Monoclinic TaNb3Ni4Si4 from first principles

This crystal was modelled from NbNiSi (Pnma) by replacing 25% of the Nb by Ta in an ordered pattern.

r2SCAN: meta-GGA DFT, gave the structure
SevenNet-l3i5: machine-learned potential, relaxed for itself

Computing times, on virtual CPUs of a shared AMD EPYC server
Method | k-points | One run
r2SCAN | 5×8×4 | 2.1 min on 1 CPU
r2SCAN (second run) | 5×8×4 | 88 s on 1 CPU
SevenNet-l3i5 | n/a | under 1 s on 1 CPU
One run is the wall time to compute the 12-atom cell from scratch, at fixed geometry with those k-points, plus any analysis of its bands, orbitals and charges, which differs between methods.

The properties listed below are for a state with no moment on Ni. The density of states is a broadened average over interpolated bands, and can be 20% or more from the value at the Fermi level itself.

Formation energy (eV/atom): r2SCAN gives −0.746, SevenNet-l3i5 gives −0.739
Volume per atom (Å³): r2SCAN gives 13.35, SevenNet-l3i5 gives 13.62
Bulk modulus (GPa): r2SCAN gives 225, SevenNet-l3i5 gives 206
Density of states within 0.4 eV of E_F (states/eV per atom): r2SCAN gives 0.58
Shear modulus (GPa): r2SCAN gives 105, SevenNet-l3i5 gives 80
Debye temperature from elasticity (K): r2SCAN gives 498, SevenNet-l3i5 gives 437

It has no band gap in r2SCAN, and the states at the Fermi level are mainly Nb d and Ni d.

At 0 K, PBEsol in a DFT program finds no imaginary vibration at the zone centre.

data_TaNb3Ni4Si4
_symmetry_space_group_name_H-M 'Pm'
_symmetry_Int_Tables_number 6
_cell_length_a 6.205
_cell_length_b 3.67
_cell_length_c 7.037
_cell_angle_alpha 90
_cell_angle_beta 90.06
_cell_angle_gamma 90
loop_
_atom_site_label
_atom_site_fract_x
_atom_site_fract_y
_atom_site_fract_z
Si1 0.7821 0 0.3838
Si2 0.2179 0.5 0.6158
Si3 0.7191 0.5 0.8843
Si4 0.2812 0 0.1163
Ni1 0.6523 0 0.0669
Ni2 0.3481 0.5 0.9306
Ni3 0.8447 0.5 0.5689
Ni4 0.1546 0 0.4326
Ta1 0.5179 0 0.6765
Nb1 0.482 0.5 0.324
Nb2 0.9824 0.5 0.1769
Nb3 0.0177 0 0.8234